Crystal record: Sc3NiAl4 (Im-3m)

Sc3NiAl4 was derived from ScAl (Pm-3m) by replacing 25% of the Sc by Ni in an ordered pattern.

VASP relaxed the cell in PBEsol, with PBE PAW potentials (Al, Sc_sv, Ni), a 450 eV cutoff, Gaussian smearing of 0.1 eV. A copy was also relaxed with LDA (GPAW).

Computing times, on virtual CPUs of a shared Intel Xeon server
Method | k-points | One run
PBEsol (VASP) | 8×8×8 | not given
LDA (GPAW) | 8×8×8 | 3.5 min on 2 CPUs
r2SCAN (VASP) | 8×8×8 | not given
One run is the wall time to compute the 8-atom cell from scratch, at fixed geometry with those k-points, plus any analysis of its bands, orbitals and charges, which differs between methods.

A machine-learned potential finds that this structure, once disturbed, distorts and gains at least 83 meV per atom. PBEsol: This metal's shear constants change too much with the k-mesh or smearing to give. The properties listed below are for a state with no moment on Ni. The density of states is a broadened average over interpolated bands, and can be 20% or more from the value at the Fermi level itself.

Formation energy (eV/atom): PBEsol gives −0.339, LDA gives −0.358
Volume per atom (Å³): PBEsol gives 17.26, LDA gives 16.68
Bulk modulus (GPa): PBEsol gives 90, LDA gives 96
Density of states within 0.4 eV of E_F (states/eV per atom): PBEsol gives 0.68, LDA gives 0.68

It has no band gap in PBEsol.

At 0 K, PBEsol finds it unstable, with imaginary vibration at the zone centre (down to 117i cm⁻¹).

{"space_group": "Im-3m (No. 229)", "abc_angstrom": [6.513, 6.513, 6.513], "angles": [90, 90, 90], "sites": [["Al", "8c", 0.25, 0.25, 0.25], ["Ni", "2a", 0, 0, 0], ["Sc", "6b", 0, 0, 0.5]]}